Magnetic moments of SmMn6Si6 (P6/mmm)

The starting structure is that of LuFe6Ge6 (P6/mmm), with Lu replaced by Sm, Fe replaced by Mn, and Ge replaced by Si.

VASP relaxed the atoms and the lattice in PBE, with PBE PAW potentials (Si, Mn_pv, Sm_3), a 520 eV cutoff, Gaussian smearing of 0.1 eV and 6×6×2 k-points along the computed cell's own vectors. The spins are collinear and spin–orbit coupling is left out, so no moment has an orbital part. An atom's moment is the part within a sphere round it, so the atoms' moments needn't add up to the cell's. In a test, such moments on V to Ni lay typically 0.2 to 0.4 μB from measured ordered moments. In a test, a search of spin orders like the one below ended with antiparallel spins for three in four known antiferromagnets, and with parallel ones for seven in eight ferromagnets.

Computing times, on virtual CPUs of a shared Intel Xeon server
Method | k-points | Work | Runs | Total CPU time
PBE (VASP) | 6×6×2 | 1 cell of 26 atoms, relaxed | 7 | 3 h
A total includes any relaxation, mostly from another method's geometry, and further runs for band edges, spin states, other properties or references, whose cells and meshes can differ.

The 4f electrons of Sm are frozen in the core, as in Sm³⁺, so no computed moment includes theirs. By Hund's rules the free ion has 0.71 μB, from spin and orbit together, and a crystal's field can lower that. The PBE formation energy is against the pure elements, each relaxed by the same method, and has no fitted corrections. In a test on known compounds, such values lay typically 0.05 eV per atom from measured enthalpies, and over 0.18 in one case of ten. It doesn't show whether the crystal is stable against other compounds.

Property | Method and value
Net spin moment of the 26-atom cell, without the 4f electrons of Sm | PBE gives 0.00 μB
Formation energy | PBE gives −0.424 eV/atom
Volume | PBE gives 13.50 Å³ per atom

In PBE the state given has antiparallel spins that cancel, and no gap or one of under 0.1 eV. Its spins started with sizes of 4 μB on Mn. The cell was doubled to hold this order. The crystal was first relaxed from a start with parallel spins, and two other patterns of signs were then tried at that geometry. The lower lay 6 meV per atom of Mn below the first state, so it was relaxed in its turn and is the one given. The first had parallel spins, with a net moment of 20.80 μB for this cell. So small a difference leaves the true order open. The relaxation kept the symmetry of the atoms and their starting spins. Any distortions of under 0.02 Å were then averaged out.

The crystal is hexagonal (P6/mmm). Its 26-atom cell in fractional coordinates:
a, b, c = 5.063, 5.063, 15.812 Å; α, β, γ = 90°, 90°, 120°
Si 0 0 0.1755
Si 0 0 0.3245
Si 0.6667 0.3333 0.25
Si 0.3333 0.6667 0.25
Si 0.6667 0.3333 0
Si 0.3333 0.6667 0
Si 0 0 0.6755
Si 0 0 0.8245
Si 0.6667 0.3333 0.75
Si 0.3333 0.6667 0.75
Si 0.6667 0.3333 0.5
Si 0.3333 0.6667 0.5
Mn 0 0.5 0.1263
Mn 0.5 0 0.1263
Mn 0.5 0.5 0.1263
Mn 0 0.5 0.3737
Mn 0.5 0 0.3737
Mn 0.5 0.5 0.3737
Mn 0 0.5 0.6263
Mn 0.5 0 0.6263
Mn 0.5 0.5 0.6263
Mn 0 0.5 0.8737
Mn 0.5 0 0.8737
Mn 0.5 0.5 0.8737
Sm 0 0 0
Sm 0 0 0.5

Spin moments in μB, without the 4f electrons of Sm, in the same order of atoms:
PBE: −0.08 −0.08 −0.08 −0.08 0.00 0.00 0.08 0.08 0.08 0.08 0.00 0.00 1.85 1.85 1.85 1.85 1.85 1.85 −1.85 −1.85 −1.85 −1.85 −1.85 −1.85 0.00 0.00